La2Al2SeS3 (Cm)

La2Al2SeS3 was built from LaAlSe2 (Pm) by replacing 75% of the Se by S in an ordered pattern.

How was it computed?
The geometry is from HSE06 (our DFT code, 420 eV cutoff) under symmetry constraints. Single-point runs followed with WC+SOC (GPAW). Values from r2SCAN (our DFT code) follow a separate relaxation.

Computing times, on virtual CPUs of a shared AMD EPYC server
Method | k-points | One run
HSE06 (our DFT code) | 5×5×5 | 2.2 min on 2 CPUs
r2SCAN (our DFT code) | 5×5×5 | 88 s on 1 CPU
WC+SOC (GPAW) | 5×5×5 | not given
DD-r2SCANH (our DFT code) | 3×3×3 | 78 s on 1 CPU
One run is the wall time to compute the 8-atom cell from scratch, at fixed geometry with those k-points, plus any analysis of its bands, orbitals and charges, which differs between methods. One run of DD-r2SCANH (our DFT code) leaves out the run for its permittivity.

The formation energy's elemental references include the S8 molecule.

Where are the atoms?
The crystal is monoclinic (Cm). Its primitive cell in POSCAR format:
La2Al2SeS3
1.0
-4.1801 4.0565 -0.0383
-4.1801 -4.0565 -0.0383
2.273 0 5.4206
Al S Se La
2 3 1 2
Direct
0.2343 0.7343 0.5822
0.718 0.218 0.563
0.1364 0.1386 0.5791
0.6386 0.6364 0.5791
0.5401 0.0401 0.1468
0.0381 0.5381 0.1496
0.9948 0.9959 0.9984
0.4959 0.4948 0.9984

What does the calculation predict?
Property | Method and value
Band gap (eV) | HSE06 gives 0.70, r2SCAN gives 0.50, WC+SOC gives 0.18
Formation energy (eV/atom) | HSE06 gives −1.630, r2SCAN gives −1.679
Volume per atom (Å³) | HSE06 gives 22.89, r2SCAN gives 23.18
Harmonic-mean electron mass (m_e) | r2SCAN gives 0.481
Harmonic-mean hole mass (m_e) | r2SCAN gives 0.33

In HSE06 the gap is indirect. SCAN in the program GPAW has no result, as it didn't converge within the allowed steps.

What is known of its stability?
At 0 K, HSE06 finds no imaginary vibration at the zone centre. Its HSE06 energy of mixing from LaAlSe2 and LaAlS2 in the Pm structure is +21 meV/atom.